PtPdBr8 (Imm2)

PtPdBr8 was modelled from PtPdF8 (C2; itself made from PdF4 by substitution) by replacing F by Br.

How was it computed?
Structure relaxed by PBE in the program Quantum ESPRESSO. Also run on that structure: SCAN (VASP). Relaxed separately: the machine-learned potential PET-MAD-S 1.6.

Computing times, on virtual CPUs of a shared server
Method | k-points | One run
PBE (Quantum ESPRESSO) | 5×5×5 | 4 min on 8 CPUs
SCAN (VASP) | 5×5×5 | not given
HSE03 (VASP) | 3×3×3 | not given
PET-MAD-S 1.6 | n/a | under 1 s on 1 CPU
One run is the wall time to compute the 10-atom cell from scratch, at fixed geometry with those k-points, plus any analysis of its bands, orbitals and charges, which differs between methods.

The density of states is a broadened average over interpolated bands, and can be 20% or more from the value at the Fermi level itself. The formation energy's elemental references include the Br2 molecule.

What does the calculation predict?
Property | Method and value
Formation energy (eV/atom) | PBE gives −0.241, PET-MAD-S 1.6 gives −0.375
Volume per atom (Å³) | PBE gives 28.56, PET-MAD-S 1.6 gives 27.49
Bulk modulus (GPa) | PET-MAD-S 1.6 gives 27
Density of states at E_F (states/eV per atom) | PBE gives 0.88, SCAN gives 0.77
Shear modulus (GPa) | PET-MAD-S 1.6 gives 7
Debye temperature from elasticity (K) | PET-MAD-S 1.6 gives 126
Highest phonon at Γ (cm⁻¹) | PET-MAD-S 1.6 gives 252

It has no band gap in PBE, and the states at the Fermi level are mainly Br p.

What is known of its stability?
At 0 K, local-orbital RPBE in the program SIESTA finds no imaginary vibration at the zone centre.

Where are the atoms?
The crystal is orthorhombic (Imm2). Its primitive cell in fractional coordinates:
a, b, c = 7.191, 7.191, 8.612 Å; α, β, γ = 126.78°, 126.78°, 67.92°
Br 0.4381 0.9874 0.7128
Br 0.0126 0.5619 0.2872
Br 0.0104 0.9896 0.8145
Br 0.0104 0.9896 0.1855
Br 0.5635 0.0522 0.3079
Br 0.9478 0.4365 0.6921
Br 0.4682 0.5318 0.7924
Br 0.4682 0.5318 0.2076
Pd 0.0152 0.9848 0.5
Pt 0.2615 0.7385 0